Relaxed structures: Fe2AsI

A uniaxial stress strained a sheet of Fe2AsI in its plane, at right angles to a shortest lattice vector. Positive strain is tensile. The atoms and the rest of the lattice relaxed, so that the only stress is the imposed one.

A sheet of Fe2AsI, spin-polarized, relaxed in PBE (GPAW):
4
Lattice="0 3.6467 0 -3.6467 0 0 0 0 16.5741" pbc="T T F"
I 0 0 6.424
Fe -1.823 0 8.489
Fe 0 1.823 8.489
As -1.823 1.823 10.098

A sheet of Fe2AsI, -0.5% uniaxial strain in its plane, at right angles to a shortest lattice vector, spin-polarized, relaxed in PBE (GPAW):
4
Lattice="0 3.6559 0 -3.6285 0 0 0 0 16.5741" pbc="T T F"
I 0 0 6.422
Fe -1.814 0 8.495
Fe 0 1.828 8.483
As -1.814 1.828 10.1

A sheet of Fe2AsI, +0.5% uniaxial strain in its plane, at right angles to a shortest lattice vector, spin-polarized, relaxed in PBE (GPAW):
4
Lattice="0 3.6373 0 -3.665 0 0 0 0 16.5741" pbc="T T F"
I 0 0 6.425
Fe -1.832 0 8.483
Fe 0 1.819 8.495
As -1.832 1.819 10.096

A sheet of Fe2AsI, +1% uniaxial strain in its plane, at right angles to a shortest lattice vector, spin-polarized, relaxed in PBE (GPAW):
4
Lattice="0 3.6285 0 -3.6832 0 0 0 0 16.5741" pbc="T T F"
I 0 0 6.427
Fe -1.842 0 8.478
Fe 0 1.814 8.502
As -1.842 1.814 10.094

A sheet of Fe2AsI, +1% uniaxial strain in its plane, at right angles to a shortest lattice vector, other dimensions held, spin-polarized, relaxed in PBE (GPAW):
4
Lattice="0 3.6467 0 -3.6832 0 0 0 0 16.5741" pbc="T T F"
I 0 0 6.43
Fe -1.842 0 8.482
Fe 0 1.823 8.498
As -1.842 1.823 10.09
